Relaxed structures: ScTaFe3Pt3

Biaxial strain was applied to ScTaFe3Pt3 in the (001) plane. Positive strain is tensile. The atoms and the rest of the lattice relaxed, so that the only stress is the imposed one.

ScTaFe3Pt3 (P-4m2), -1% biaxial strain in the (001) plane, spin-polarized, relaxed in PBE:
{"group": "P-4m2", "cell": {"a": 3.809, "c": 8.024}, "sites": [["Fe", "1c", 0.5, 0.5, 0.5], ["Fe", "2g", 0, 0.5, 0.2659], ["Pt", "1b", 0.5, 0.5, 0], ["Pt", "2g", 0, 0.5, 0.7393], ["Sc", "1a", 0, 0, 0], ["Ta", "1d", 0, 0, 0.5]]}

ScTaFe3Pt3 (P-4m2), +1% biaxial strain in the (001) plane, spin-polarized, relaxed in PBE:
{"group": "P-4m2", "cell": {"a": 3.886, "c": 7.852}, "sites": [["Fe", "1c", 0.5, 0.5, 0.5], ["Fe", "2g", 0, 0.5, 0.2675], ["Pt", "1b", 0.5, 0.5, 0], ["Pt", "2g", 0, 0.5, 0.7393], ["Sc", "1a", 0, 0, 0], ["Ta", "1d", 0, 0, 0.5]]}

ScTaFe3Pt3 (P-4m2), +2% biaxial strain in the (001) plane, spin-polarized, relaxed in PBE:
{"group": "P-4m2", "cell": {"a": 3.925, "c": 7.759}, "sites": [["Fe", "1c", 0.5, 0.5, 0.5], ["Fe", "2g", 0, 0.5, 0.2691], ["Pt", "1b", 0.5, 0.5, 0], ["Pt", "2g", 0, 0.5, 0.7393], ["Sc", "1a", 0, 0, 0], ["Ta", "1d", 0, 0, 0.5]]}

ScTaFe3Pt3 (P-4m2), +2% biaxial strain in the (001) plane, other dimensions held, spin-polarized, relaxed in PBE:
{"group": "P-4m2", "cell": {"a": 3.925, "c": 7.941}, "sites": [["Fe", "1c", 0.5, 0.5, 0.5], ["Fe", "2g", 0, 0.5, 0.2691], ["Pt", "1b", 0.5, 0.5, 0], ["Pt", "2g", 0, 0.5, 0.7385], ["Sc", "1a", 0, 0, 0], ["Ta", "1d", 0, 0, 0.5]]}
